Relaxed structures: Pt2B

The outermost plane of Pt on both faces of a (10-11) film of Pt2B was replaced by Ni, Pd or Au. The film has 24 atoms in its cell. They relaxed, at the in-plane lattice that an earlier step gave it.

A (10-11) film of Pt2B, about 10 Å thick, relaxed in PBEsol:
24
Lattice="2.8983 0 0 -1.4491 10.6461 0 0 0 22.35" pbc="T T F"
Pt 1.449 9.596 6.877
B 0 8.181 7.307
Pt 1.449 6.731 7.525
B 1.449 2.91 7.681
Pt 0 1.444 7.759
Pt 0 4.361 7.963
B 1.449 9.71 8.947
Pt 0 8.191 9.633
Pt 1.449 0.285 9.926
Pt 1.449 2.95 9.996
Pt 1.449 5.726 10.174
B 0 4.295 10.87
B 0 9.31 11.48
Pt 1.449 7.878 12.176
Pt 0 0.009 12.354
Pt 0 2.674 12.424
Pt 0 5.413 12.717
B 1.449 3.895 13.403
Pt 0 9.244 14.387
Pt 1.449 1.514 14.591
B 0 0.049 14.669
Pt 1.449 6.873 14.825
B 0 5.424 15.043
Pt 1.449 4.008 15.473

A (10-11) film of Pt2B, about 10 Å thick, with Ni for the outermost Pt, relaxed in PBEsol:
24
Lattice="2.8983 0 0 -1.4491 10.6461 0 0 0 21.596" pbc="T T F"
Pt 0 3.557 6.82
Pt 1.449 5.976 6.949
B 1.449 2.11 6.975
Ni 1.449 8.686 7.312
B 0 7.33 7.442
Pt 0 0.733 7.546
B 1.449 9.779 8.974
Pt 1.449 2.981 9.154
Pt 0 8.21 9.465
Pt 1.449 5.759 9.708
Pt 1.449 0.323 10.049
B 0 4.247 10.055
Pt 0 2.635 11.547
B 0 9.357 11.541
Pt 1.449 7.846 11.888
Pt 0 5.395 12.131
Pt 1.449 10.623 12.442
B 1.449 3.826 12.622
Pt 1.449 2.226 14.05
B 0 6.275 14.154
Ni 1.449 4.919 14.285
B 0 0.848 14.621
Pt 1.449 7.629 14.647
Pt 0 10.047 14.776

A (10-11) film of Pt2B, about 10 Å thick, with Pd for the outermost Pt, relaxed in PBEsol:
24
Lattice="2.8983 0 0 -1.4491 10.6461 0 0 0 21.596" pbc="T T F"
Pd 1.449 9.524 6.457
B 0 8.135 6.999
Pt 1.449 6.694 7.179
B 1.449 2.836 7.298
Pt 0 1.358 7.421
Pt 0 4.294 7.562
B 1.449 9.765 8.539
Pt 0 8.208 9.226
Pt 1.449 0.288 9.577
Pt 1.449 2.954 9.616
Pt 1.449 5.728 9.821
B 0 4.297 10.489
B 0 9.308 11.107
Pt 1.449 7.877 11.775
Pt 0 0.004 11.98
Pt 0 2.671 12.019
Pt 0 5.397 12.37
B 1.449 3.84 13.057
Pt 0 9.311 14.034
Pt 1.449 1.601 14.175
B 0 0.122 14.298
Pt 1.449 6.911 14.417
B 0 5.469 14.597
Pd 1.449 4.081 15.139

A (10-11) film of Pt2B, about 10 Å thick, with Au for the outermost Pt, relaxed in PBEsol:
24
Lattice="2.8983 0 0 -1.4491 10.6461 0 0 0 21.596" pbc="T T F"
Au 1.449 9.374 6.226
B 0 7.938 6.956
B 1.449 2.631 7.16
Pt 0 4.075 7.232
Pt 1.449 6.512 7.329
Pt 0 1.167 7.49
B 1.449 9.873 8.647
Pt 0 8.307 9.101
Pt 1.449 3.024 9.45
Pt 1.449 0.334 9.769
Pt 1.449 5.758 9.946
B 0 4.297 10.404
B 0 9.308 11.192
Pt 1.449 7.847 11.65
Pt 0 2.624 11.827
Pt 1.449 10.581 12.146
Pt 0 5.297 12.495
B 1.449 3.732 12.949
Pt 1.449 1.792 14.106
Pt 1.449 7.092 14.267
B 0 0.328 14.436
Pt 0 9.53 14.364
B 0 5.666 14.64
Au 1.449 4.23 15.37
